Pb4SO3 (Pm)

Pb4SO3 was modelled from PbO (Pbcm) by replacing 25% of the O by S in an ordered pattern.

Structure relaxed by rVV10 in a DFT program. Also run on that structure: the hybrid HSE06 and r2SCAN.

Computing times, on virtual CPUs of a shared Intel Xeon (Granite Rapids) server
Method | k-points | One run
rVV10 | 6×7×8 | 3.7 min on 2 CPUs
r2SCAN | 6×7×8 | 5.3 min on 1 CPU
HSE06 | 4×4×4 | 12 min on 1 CPU
One run is the wall time to compute the 8-atom cell from scratch, at fixed geometry with those k-points, plus any analysis of its bands, orbitals and charges, which differs between methods.

A machine-learned potential finds that this structure, once disturbed, distorts and gains at least 57 meV per atom. The HSE06 k-mesh misses a band edge, which was reached by a step of 0.16 eV along the rVV10 bands. Spin-orbit coupling is left out of the properties listed below, though the crystal holds Pb. The formation energy's elemental references include the S8 molecule. In rVV10, the conduction edge lies off the points of symmetry and was only roughly located, which at times puts the electron mass 10% or more off. In rVV10, the valence edge lies off the points of symmetry and was only roughly located, which at times puts the hole mass 10% or more off. The geometry comes from the rVV10 functional, which tends to make lattice constants too large, by up to about 3%.

The crystal is monoclinic, Pm (No. 6), with a = 5.854 Å, b = 5.317 Å, c = 5.913 Å, β = 93.1°. Its sites are S 1b (0.916, 1/2, 0.837); O 1a (0.106, 0, 0.145), 1b (0.432, 1/2, 0.156), 1a (0.566, 0, 0.840); Pb 1b (0.067, 1/2, 0.269), 1a (0.960, 0, 0.764), 1b (0.461, 1/2, 0.776), 1a (0.494, 0, 0.212).

Property | Method and value
Band gap (eV) | rVV10 gives 1.32, HSE06 gives 2.07, r2SCAN gives 1.70
Formation energy (eV/atom) | rVV10 gives −0.948
Volume per atom (Å³) | rVV10 gives 22.97
Harmonic-mean electron mass (m_e) | rVV10 gives 0.791, r2SCAN gives 0.777
Harmonic-mean hole mass (m_e) | rVV10 gives 1.47, r2SCAN gives 1.53

In rVV10 the gap is indirect.